Crystal record: Mg6AlB3S12 (Pm)

This crystal was derived from Mg3B2O6 (Pnnm) by replacing O by S, then replacing 25% of the B by Al in an ordered pattern.

VASP relaxed the cell in PBE, with PBE PAW potentials (B, Mg, Al, S), a 520 eV cutoff, Gaussian smearing of 0.02 eV. That geometry also served for the hybrid PBE0 (VASP).

Computing times, on virtual CPUs of a shared server
Method | k-points | One run
PBE (VASP) | 4×3×2 | 5.2 min on 2 CPUs
PBE0 (VASP) | 2×2×1 | 5.3 min on 4 CPUs
One run is the wall time to compute the 22-atom cell from scratch, at fixed geometry with those k-points, plus any analysis of its bands, orbitals and charges, which differs between methods.

The formation energy's elemental references include the S8 molecule.

Monoclinic, Pm (No. 6), with a = 5.792 Å, b = 10.800 Å, c = 6.749 Å, β = 92.2°
Al 1b (0.929, 1/2, 0.175)
B 1a (0.542, 0, 0.758), 1b (0.092, 1/2, 0.741), 1a (0.435, 0, 0.254)
S 2c (0.706, 0.1443, 0.808), 2c (0.242, 0.3559, 0.682), 2c (0.266, 0.1427, 0.204), 2c (0.766, 0.3359, 0.313), 1a (0.740, 0, 0.330), 1b (0.307, 1/2, 0.155), 1b (0.796, 1/2, 0.839), 1a (0.233, 0, 0.689)
Mg 2c (0.994, 0.1790, 0.508), 2c (0.489, 0.3042, 0.014), 1b (0.517, 1/2, 0.488), 1a (0.982, 0, 0.011)

At 0 K, the machine-learned potential PET-MAD-S 1.6 finds no imaginary vibration at the zone centre. Its PBE energy of mixing from Mg3B2S6 and Mg3Al2S6 in the Pnnm structure is +9 meV/atom.

Band gap (eV): PBE gives 2.07, PBE0 gives 3.86
Formation energy (eV/atom): PBE gives −1.005
Volume per atom (Å³): PBE gives 19.18

In PBE the gap is nearly direct; the valence edge is mainly S p; the conduction edge is mainly B p, S p and Mg s. Local-orbital PBE+D3(BJ) in the program CP2K has no result, as it failed a test of convergence.